Relaxed structures: Li3Ti8O16

One point defect at a time was put into Li3Ti8O16: O vacancy (site 2 of 4); O vacancy (site 4 of 4); N interstitial. The perfect cell has 27 atoms. Its lattice was held, and the atoms relaxed.

A neutral O vacancy (site 2 of 4) in Li3Ti8O16 (P-4m2), 27-atom cell, relaxed in PBEsol (VASP):
26
Lattice="0 5.9094 0 0 0 5.9094 8.3531 0 0" pbc="T T T"
Li 8.344 0.009 0
O 5.118 1.333 0
Ti 3.152 1.523 0
O 1.137 1.624 0
Li 6.247 2.925 0
O 1.126 4.295 0
Ti 3.113 4.416 0
O 5.132 4.547 0
O 3.268 0.024 1.342
O 2.999 2.966 1.3
Ti 1.063 2.95 1.483
Ti 5.213 5.865 1.467
O 7.211 0.011 1.626
O 7.372 2.948 1.643
Ti 7.298 1.485 2.955
O 0.96 1.624 2.955
O 0.938 4.28 2.955
Ti 7.296 4.434 2.955
O 5.349 4.643 2.955
Li 2.128 5.906 2.955
O 7.211 0.011 4.284
O 7.372 2.948 4.266
Ti 1.063 2.95 4.427
Ti 5.213 5.865 4.443
O 3.268 0.024 4.568
O 2.999 2.966 4.609

A neutral O vacancy (site 4 of 4) in Li3Ti8O16 (P-4m2), 27-atom cell, relaxed in PBEsol (VASP):
26
Lattice="0 5.9094 0 0 0 5.9094 8.3531 0 0" pbc="T T T"
O 5.128 1.316 0
Ti 3.13 1.514 0
O 1.136 1.623 0
Li 6.299 2.891 0
O 1.106 4.288 0
Ti 3.087 4.417 0
Li 8.324 5.907 0
O 3.031 2.968 1.283
O 3.255 5.9 1.323
Ti 5.196 0.063 1.525
Ti 1.069 2.954 1.489
O 7.418 2.942 1.621
O 7.188 5.888 1.607
O 5.374 1.354 2.955
Ti 7.316 1.467 2.955
O 0.961 1.617 2.955
O 0.931 4.277 2.955
Ti 7.252 4.404 2.955
O 5.347 4.62 2.955
Li 2.121 5.887 2.955
O 7.418 2.942 4.288
O 7.188 5.888 4.302
Ti 5.196 0.063 4.384
Ti 1.069 2.954 4.42
O 3.031 2.968 4.626
O 3.255 5.9 4.587

A neutral N interstitial in Li3Ti8O16 (P-4m2), 27-atom cell, relaxed in PBEsol (VASP):
28
Lattice="0 5.9094 0 0 0 5.9094 8.3531 0 0" pbc="T T T"
O 3.228 0.114 1.257
O 3.06 3.019 1.271
Ti 1.148 2.912 1.473
Ti 5.247 5.801 1.507
O 7.536 2.896 1.602
O 7.307 5.897 1.595
O 5.438 1.205 2.942
Ti 7.361 1.465 2.942
O 1.019 1.589 2.942
O 1.039 4.259 2.942
N 5.585 4.319 2.942
Ti 7.401 4.443 2.942
O 4.309 4.654 2.942
Li 2.195 5.893 2.942
O 7.536 2.896 4.281
O 7.307 5.897 4.288
Ti 1.148 2.912 4.411
Ti 5.247 5.801 4.377
O 3.228 0.114 4.627
O 3.06 3.019 4.613
Li 0.055 0.03 5.897
O 5.225 1.257 5.897
O 1.24 1.625 5.897
Ti 3.299 1.584 5.897
Li 6.337 2.91 5.897
O 1.142 4.281 5.897
Ti 3.066 4.525 5.897
O 5.112 4.541 5.897
